Crystal record: Cu2HgPbS4 (I-42m)

Cu2HgPbS4 was derived from Cu2HgSnS4 (I-42m) by replacing Sn by Pb.

Method
VASP relaxed the cell in r2SCAN, with PBE PAW potentials (S, Cu, Hg, Pb_d), a 500 eV cutoff, Gaussian smearing of 0.1 eV. A copy was also relaxed with PBEsol (GPAW) and the machine-learned potential PET-MAD-S 1.6.

Computing times, on virtual CPUs of a shared Intel Xeon server
Method | k-points | One run
r2SCAN (VASP) | 9×9×9 | not given
r2SCAN (GPAW) | 9×9×9 | 5.3 min on 8 CPUs
PBEsol (GPAW) | 9×9×9 | 3.1 min on 6 CPUs
rSCAN (VASP) | 9×9×9 | not given
PET-MAD-S 1.6 | n/a | under 1 s on 1 CPU
One run is the wall time to compute the 8-atom cell from scratch, at fixed geometry with those k-points, plus any analysis of its bands, orbitals and charges, which differs between methods.

The formation energy's elemental references include the S8 molecule. The density of states is a broadened average over interpolated bands, and can be 20% or more from the value at the Fermi level itself.

Structure
The crystal is tetragonal (I-42m). Its primitive cell in POSCAR format:
Cu2HgPbS4
1.0
-2.8155 2.8155 5.6029
2.8155 -2.8155 5.6029
2.8155 2.8155 -5.6029
S Cu Pb Hg
4 2 1 1
Direct
0.1003 0.6049 0
0.3951 0.3951 0.4954
0.6049 0.1003 0
0.8997 0.8997 0.5046
0.25 0.75 0.5
0.75 0.25 0.5
0.5 0.5 0
0 0 0

Stability
At 0 K, PET-MAD-S 1.6 finds no imaginary vibration in a supercell of 64 atoms.

Properties
Property | Method and value
Formation energy (eV/atom) | r2SCAN gives −0.295, PBEsol gives −0.248, PET-MAD-S 1.6 gives −0.310
Volume per atom (Å³) | r2SCAN gives 22.21, PBEsol gives 21.76, PET-MAD-S 1.6 gives 22.19
Bulk modulus (GPa) | PET-MAD-S 1.6 gives 65
Density of states at E_F (states/eV per atom) | r2SCAN gives 0.23, PBEsol gives 0.26

It has no band gap in r2SCAN, and the states at the Fermi level are mainly Cu d and S p.